Computed properties of Zn5SSe4 (I-4)

Zn5SSe4 was derived from Cd5SSe4 (I-4; itself made from CdSe by substitution) by replacing Cd by Zn.

Method
Our DFT code relaxed the cell in r2SCAN, with our DFT code's soft PAW datasets, plane waves to 500 eV, Gaussian smearing of 0.02 eV. That geometry also served for the hybrid HSE06 (VASP).

Computing times, on virtual CPUs of a shared AMD EPYC server
Method | k-points | One run
r2SCAN (our DFT code) | 5×5×5 | 59 s on 1 CPU
SCAN+rVV10 (VASP) | 5×5×5 | not given
r2SCAN+D3(BJ)-ATM (our DFT code) | 5×5×5 | 49 s on 1 CPU
HSE06 (VASP) | 3×3×3 | not given
HISS (our DFT code) | 3×3×3 | 84 s on 1 CPU
One run is the wall time to compute the 10-atom cell from scratch, at fixed geometry with those k-points, plus any analysis of its bands, orbitals and charges, which differs between methods.

The formation energy's elemental references include the S8 molecule. For the thermal conductivity, force constants were fitted to randomly displaced supercells, with k-meshes of their own, for the phonons' Boltzmann equation with three-phonon, four-phonon and isotope scattering. The crystal is perfect, ordered and at its 0 K volume, and conduction and scattering by electrons are left out. With r2SCAN or PBEsol, half of about 90 measured crystals came within a fifth and nine in ten within a factor of 2, not counting the softest and most anharmonic, for which no value is given. A random alloy can conduct several times less than an ordered one, and tens of times less if its masses differ widely. A learned potential lacks long-range dipole forces, and is typically 10 to 25% from DFT.

Structure
data_Zn5SSe4
_symmetry_space_group_name_H-M 'I-4'
_symmetry_Int_Tables_number 82
_cell_length_a 8.868
_cell_length_b 8.868
_cell_length_c 5.609
_cell_angle_alpha 90
_cell_angle_beta 90
_cell_angle_gamma 90
loop_
_atom_site_label
_atom_site_fract_x
_atom_site_fract_y
_atom_site_fract_z
S1 0 0 0
Se1 0.2023 0.6005 0.0002
Zn1 0.306 0.4033 0.2602
Zn2 0.5 0 0.25

Stability
At 0 K, r2SCAN finds no imaginary vibration at the zone centre.

Properties
Band gap (eV): r2SCAN gives 2.01, HSE06 gives 2.59
Formation energy (eV/atom): r2SCAN gives −0.874
Volume per atom (Å³): r2SCAN gives 22.06
Mean lattice thermal conductivity at 300 K (W/(m K)): r2SCAN gives 16.0

In r2SCAN the gap is direct; the valence edge is mainly Se p; the conduction edge is mainly Zn s and Se s. PBEsol+D3(BJ) in the program VASP disagrees on the band gap, giving 1.32 eV.

Experiment
A sample of this composition has been made, with a cell that fits F-43m (Popa, 2018).